Relaxed structures: CaRh2

Hydrostatic pressure was applied to CaRh2. The atoms and the lattice relaxed at each pressure.

CaRh2 (Fd-3m), relaxed in PBEsol (VASP):
{"group": "Fd-3m", "origin": 2, "cell": {"a": 7.445}, "sites": [["Ca", "8b", 0.125, 0.125, 0.625], ["Rh", "16c", 0, 0, 0]]}

CaRh2 (Fd-3m), relaxed in LAK (VASP):
{"group": "Fd-3m", "origin": 2, "cell": {"a": 7.643}, "sites": [["Ca", "8b", 0.125, 0.125, 0.625], ["Rh", "16c", 0, 0, 0]]}

CaRh2 (Fd-3m), relaxed in WC (SIESTA):
{"group": "Fd-3m", "origin": 2, "cell": {"a": 7.475}, "sites": [["Ca", "8b", 0.125, 0.125, 0.625], ["Rh", "16c", 0, 0, 0]]}

CaRh2 (Fd-3m), at 2.5 GPa, relaxed in PBE (our DFT code):
{"group": "Fd-3m", "origin": 2, "cell": {"a": 7.515}, "sites": [["Ca", "8b", 0.125, 0.125, 0.625], ["Rh", "16c", 0, 0, 0]]}

CaRh2 (Fd-3m), at 2.5 GPa, relaxed in PBEsol (VASP):
{"group": "Fd-3m", "origin": 2, "cell": {"a": 7.403}, "sites": [["Ca", "8b", 0.125, 0.125, 0.625], ["Rh", "16c", 0, 0, 0]]}

CaRh2 (Fd-3m), at 2.5 GPa, relaxed in WC (SIESTA):
{"group": "Fd-3m", "origin": 2, "cell": {"a": 7.432}, "sites": [["Ca", "8b", 0.125, 0.125, 0.625], ["Rh", "16c", 0, 0, 0]]}

CaRh2 (Fd-3m), at 5 GPa, relaxed in PBE (our DFT code):
{"group": "Fd-3m", "origin": 2, "cell": {"a": 7.471}, "sites": [["Ca", "8b", 0.125, 0.125, 0.625], ["Rh", "16c", 0, 0, 0]]}

CaRh2 (Fd-3m), at 5 GPa, relaxed in PBEsol (VASP):
{"group": "Fd-3m", "origin": 2, "cell": {"a": 7.364}, "sites": [["Ca", "8b", 0.125, 0.125, 0.625], ["Rh", "16c", 0, 0, 0]]}

CaRh2 (Fd-3m), at 5 GPa, relaxed in WC (SIESTA):
{"group": "Fd-3m", "origin": 2, "cell": {"a": 7.393}, "sites": [["Ca", "8b", 0.125, 0.125, 0.625], ["Rh", "16c", 0, 0, 0]]}

CaRh2 (Fd-3m), at 7.5 GPa, relaxed in PBE (our DFT code):
{"group": "Fd-3m", "origin": 2, "cell": {"a": 7.43}, "sites": [["Ca", "8b", 0.125, 0.125, 0.625], ["Rh", "16c", 0, 0, 0]]}

CaRh2 (Fd-3m), at 7.5 GPa, relaxed in PBEsol (VASP):
{"group": "Fd-3m", "origin": 2, "cell": {"a": 7.329}, "sites": [["Ca", "8b", 0.125, 0.125, 0.625], ["Rh", "16c", 0, 0, 0]]}

CaRh2 (Fd-3m), at 7.5 GPa, relaxed in WC (SIESTA):
{"group": "Fd-3m", "origin": 2, "cell": {"a": 7.359}, "sites": [["Ca", "8b", 0.125, 0.125, 0.625], ["Rh", "16c", 0, 0, 0]]}

CaRh2 (Fd-3m), at 10 GPa, relaxed in PBE (our DFT code):
{"group": "Fd-3m", "origin": 2, "cell": {"a": 7.392}, "sites": [["Ca", "8b", 0.125, 0.125, 0.625], ["Rh", "16c", 0, 0, 0]]}

CaRh2 (Fd-3m), at 10 GPa, relaxed in PBEsol (VASP):
{"group": "Fd-3m", "origin": 2, "cell": {"a": 7.295}, "sites": [["Ca", "8b", 0.125, 0.125, 0.625], ["Rh", "16c", 0, 0, 0]]}

CaRh2 (Fd-3m), at 10 GPa, relaxed in LAK (VASP):
{"group": "Fd-3m", "origin": 2, "cell": {"a": 7.465}, "sites": [["Ca", "8b", 0.125, 0.125, 0.625], ["Rh", "16c", 0, 0, 0]]}

CaRh2 (Fd-3m), at 10 GPa, relaxed in WC (SIESTA):
{"group": "Fd-3m", "origin": 2, "cell": {"a": 7.325}, "sites": [["Ca", "8b", 0.125, 0.125, 0.625], ["Rh", "16c", 0, 0, 0]]}
